TbRu2B2 (I4/mmm)

This crystal was modelled from TbFe2B2 (I4/mmm) by replacing Fe by Ru.

How was it computed?
We optimised the atoms and lattice with plane-wave PBEsol in our DFT code, keeping the symmetry. For comparison we relaxed it with the hybrid HSE06 (our DFT code) and the machine-learned potential MACE-MPA-0.

Computing times, on virtual CPUs of a shared AMD EPYC server
Method | k-points | One run
PBEsol (our DFT code) | 11×11×11 | 2.4 min on 1 CPU
r2SCAN (our DFT code) | 11×11×11 | 2.1 min on 1 CPU
HSE12 (our DFT code) | 9×9×9 | 1.7 min on 16 CPUs
HSE06 (our DFT code) | 9×9×9 | 6.9 min on 16 CPUs
MACE-MPA-0 | n/a | under 1 s on 1 CPU
PBEsol+DMFT (w2dynamics) | 14×14×14 | not given
One run is the wall time to compute the 5-atom cell from scratch, at fixed geometry with those k-points, plus any analysis of its bands, orbitals and charges, which differs between methods. DMFT's k-points and times are for primitive cells, which can have fewer atoms, and one run covers its bands and all the iterations of its loop.

PBEsol: Without U the 4f levels lie too near the Fermi level. HSE06: An open 4f shell can settle in one of several states, which need not be the lowest. HSE06 tends to make a metal's bands too wide and its moments too large, so a GGA is often nearer to measurement. Bulk TbRu2B2 was computed with parallel spins. At its relaxed geometry under PBEsol, the lower of two antiparallel starts ends within 15 meV per magnetic atom, so the true order is left open.

Where are the atoms?
The crystal is tetragonal, I4/mmm (No. 139), with a = 3.884 Å, c = 9.186 Å. Its sites are B 4e (0, 0, 0.341); Ru 4d (0, 1/2, 1/4); Tb 2a (0, 0, 0).

What does the calculation predict?
Property | Method and value
Formation energy (eV/atom) | PBEsol gives −0.460, MACE-MPA-0 gives −0.490
Spin moment per atom (μB) | PBEsol gives 1.23, HSE06 gives 1.22
Volume per atom (Å³) | PBEsol gives 13.86, HSE06 gives 14.80, MACE-MPA-0 gives 15.14
Bulk modulus (GPa) | PBEsol gives 77, MACE-MPA-0 gives 83

It has no band gap in PBEsol, and the states at the Fermi level are mainly Tb f. It has none in HSE12 or HSE06 either. All-electron LDA in the program FLEUR disagrees on the spin moment per atom, giving 0.00 μB. r2SCAN in our DFT code disagrees on the bulk modulus, giving 127 GPa. Dynamical mean-field theory (PBEsol+DMFT in w2dynamics; U = 4.7 eV and J = 0.62 eV on Ru d; no 4f states) describes the paramagnet at 600 K. Such results depend on U and J. The paramagnet is a Fermi liquid. It has a mass enhancement of 1.1 and no large unscreened d moment.

What is known of its stability?
At 0 K, PBEsol finds no imaginary vibration at the zone centre.